Relaxed structures: VPt3Se8

A uniaxial stress strained VPt3Se8 along [1-100]. Positive strain is tensile. The atoms and the rest of the lattice relaxed, so that the only stress is the imposed one.

VPt3Se8 (P-3m1), -2% uniaxial strain along [1-100], spin-polarized, relaxed in PBE+D3(BJ) (GPAW):
{"group": "C2/m", "cell": {"a": 12.593, "b": 7.47, "c": 5.069, "beta": 90.8}, "sites": [["Pt", "2b", 0, 0.5, 0], ["Pt", "4e", 0.25, 0.25, 0], ["Se", "4i", 0.166, 0, 0.7317], ["Se", "4i", 0.1669, 0.5, 0.7408], ["Se", "8j", 0.0827, 0.2491, 0.2686], ["V", "2a", 0, 0, 0]]}

VPt3Se8 (P-3m1), -1% uniaxial strain along [1-100], spin-polarized, relaxed in PBE+D3(BJ) (GPAW):
{"group": "C2/m", "cell": {"a": 12.721, "b": 7.444, "c": 5.048, "beta": 90.39}, "sites": [["Pt", "2b", 0, 0.5, 0], ["Pt", "4e", 0.25, 0.25, 0], ["Se", "4i", 0.1661, 0, 0.7319], ["Se", "4i", 0.1668, 0.5, 0.7412], ["Se", "8j", 0.0829, 0.2492, 0.2682], ["V", "2a", 0, 0, 0]]}

VPt3Se8 (P-3m1), +1% uniaxial strain along [1-100], spin-polarized, relaxed in PBE+D3(BJ) (GPAW):
{"group": "C2/m", "cell": {"a": 12.978, "b": 7.394, "c": 5.008, "beta": 90.37}, "sites": [["Pt", "2b", 0, 0.5, 0], ["Pt", "4e", 0.25, 0.25, 0], ["Se", "4i", 0.1662, 0, 0.2677], ["Se", "4i", 0.1665, 0.5, 0.258], ["Se", "8j", 0.0833, 0.2492, 0.7325], ["V", "2a", 0, 0, 0]]}

VPt3Se8 (P-3m1), +2% uniaxial strain along [1-100], spin-polarized, relaxed in PBE+D3(BJ) (GPAW):
{"group": "C2/m", "cell": {"a": 13.107, "b": 7.369, "c": 4.99, "beta": 90.7}, "sites": [["Pt", "2b", 0, 0.5, 0], ["Pt", "4e", 0.25, 0.25, 0], ["Se", "4i", 0.1662, 0, 0.2674], ["Se", "4i", 0.1663, 0.5, 0.2576], ["Se", "8j", 0.0835, 0.2492, 0.7329], ["V", "2a", 0, 0, 0]]}

VPt3Se8 (P-3m1), +2% uniaxial strain along [1-100], other dimensions held, spin-polarized, relaxed in PBE+D3(BJ) (GPAW):
{"group": "C2/m", "cell": {"a": 13.106, "b": 7.419, "c": 5.028, "beta": 90.0}, "sites": [["Pt", "2b", 0, 0.5, 0], ["Pt", "4e", 0.25, 0.25, 0], ["Se", "4i", 0.1656, 0, 0.7345], ["Se", "4i", 0.1656, 0.5, 0.745], ["Se", "8j", 0.0844, 0.2493, 0.2643], ["V", "2a", 0, 0, 0]]}
